Relaxed structures: Cr2Rh3Cu

In Cr2Rh3Cu, every Rh atom was replaced by Co, Ru or Ir. Each began in the structure of Cr2Rh3Cu, and the atoms and the lattice relaxed within its symmetry.

Cr2Co3Cu (P4/mmm), held on the lattice of Cr2Rh3Cu, relaxed in PBEsol (VASP):
{"group": "P4/mmm", "cell": {"a": 2.65, "c": 10.671}, "sites": [["Co", "1c", 0.5, 0.5, 0], ["Co", "2h", 0.5, 0.5, 0.3152], ["Cr", "2g", 0, 0, 0.1661], ["Cu", "1b", 0, 0, 0.5]]}
